Relaxed structures: RuCoAl2

Shear strain was applied to RuCoAl2 between [110] and [001]. The strain is the decrease of the right angle between them, in hundredths of a radian. Only the atoms relaxed in the strained cells.

RuCoAl2 (P4/mmm), relaxed in r2SCAN (VASP):
{"group": "P4/mmm", "cell": {"a": 2.917, "c": 5.803}, "sites": [["Al", "2g", 0, 0, 0.2575], ["Co", "1d", 0.5, 0.5, 0.5], ["Ru", "1c", 0.5, 0.5, 0]]}

RuCoAl2 (P4/mmm), relaxed in LAK (VASP):
{"group": "P4/mmm", "cell": {"a": 2.94, "c": 5.856}, "sites": [["Al", "2g", 0, 0, 0.2557], ["Co", "1d", 0.5, 0.5, 0.5], ["Ru", "1c", 0.5, 0.5, 0]]}

RuCoAl2 (P4/mmm), +2.25% shear strain between [110] and [001], relaxed in r2SCAN (VASP):
{"group": "C2/m", "cell": {"a": 4.125, "b": 4.125, "c": 5.803, "beta": 91.29}, "sites": [["Al", "4i", 0.0013, 0, 0.2575], ["Co", "2d", 0, 0.5, 0.5], ["Ru", "2b", 0, 0.5, 0]]}

RuCoAl2 (P4/mmm), +2.25% shear strain between [110] and [001], relaxed in PBEsol (VASP):
{"group": "C2/m", "cell": {"a": 4.121, "b": 4.121, "c": 5.793, "beta": 91.29}, "sites": [["Al", "4i", 0.0013, 0, 0.2581], ["Co", "2d", 0, 0.5, 0.5], ["Ru", "2b", 0, 0.5, 0]]}

RuCoAl2 (P4/mmm), +2.25% shear strain between [110] and [001], relaxed in LAK (VASP):
{"group": "C2/m", "cell": {"a": 4.159, "b": 4.159, "c": 5.855, "beta": 91.29}, "sites": [["Al", "4i", 0.0012, 0, 0.2557], ["Co", "2d", 0, 0.5, 0.5], ["Ru", "2b", 0, 0.5, 0]]}

RuCoAl2 (P4/mmm), +4.5% shear strain between [110] and [001], relaxed in r2SCAN (VASP):
{"group": "C2/m", "cell": {"a": 4.126, "b": 4.125, "c": 5.804, "beta": 92.58}, "sites": [["Al", "4i", 0.0026, 0, 0.2575], ["Co", "2d", 0, 0.5, 0.5], ["Ru", "2b", 0, 0.5, 0]]}

RuCoAl2 (P4/mmm), +4.5% shear strain between [110] and [001], relaxed in PBEsol (VASP):
{"group": "C2/m", "cell": {"a": 4.122, "b": 4.121, "c": 5.794, "beta": 92.58}, "sites": [["Al", "4i", 0.0026, 0, 0.2581], ["Co", "2d", 0, 0.5, 0.5], ["Ru", "2b", 0, 0.5, 0]]}

RuCoAl2 (P4/mmm), +4.5% shear strain between [110] and [001], relaxed in LAK (VASP):
{"group": "C2/m", "cell": {"a": 4.16, "b": 4.159, "c": 5.856, "beta": 92.58}, "sites": [["Al", "4i", 0.0025, 0, 0.2556], ["Co", "2d", 0, 0.5, 0.5], ["Ru", "2b", 0, 0.5, 0]]}

RuCoAl2 (P4/mmm), +6.75% shear strain between [110] and [001], relaxed in r2SCAN (VASP):
{"group": "C2/m", "cell": {"a": 4.127, "b": 4.125, "c": 5.806, "beta": 93.87}, "sites": [["Al", "4i", 0.0038, 0, 0.2574], ["Co", "2d", 0, 0.5, 0.5], ["Ru", "2b", 0, 0.5, 0]]}

RuCoAl2 (P4/mmm), +6.75% shear strain between [110] and [001], relaxed in PBEsol (VASP):
{"group": "C2/m", "cell": {"a": 4.123, "b": 4.121, "c": 5.796, "beta": 93.87}, "sites": [["Al", "4i", 0.0039, 0, 0.258], ["Co", "2d", 0, 0.5, 0.5], ["Ru", "2b", 0, 0.5, 0]]}

RuCoAl2 (P4/mmm), +6.75% shear strain between [110] and [001], relaxed in LDA (GPAW):
{"group": "C2/m", "cell": {"a": 4.09, "b": 4.088, "c": 5.759, "beta": 93.87}, "sites": [["Al", "4i", 0.0036, 0, 0.259], ["Co", "2d", 0, 0.5, 0.5], ["Ru", "2b", 0, 0.5, 0]]}

RuCoAl2 (P4/mmm), +6.75% shear strain between [110] and [001], relaxed in LAK (VASP):
{"group": "C2/m", "cell": {"a": 4.161, "b": 4.159, "c": 5.858, "beta": 93.87}, "sites": [["Al", "4i", 0.0037, 0, 0.2556], ["Co", "2d", 0, 0.5, 0.5], ["Ru", "2b", 0, 0.5, 0]]}
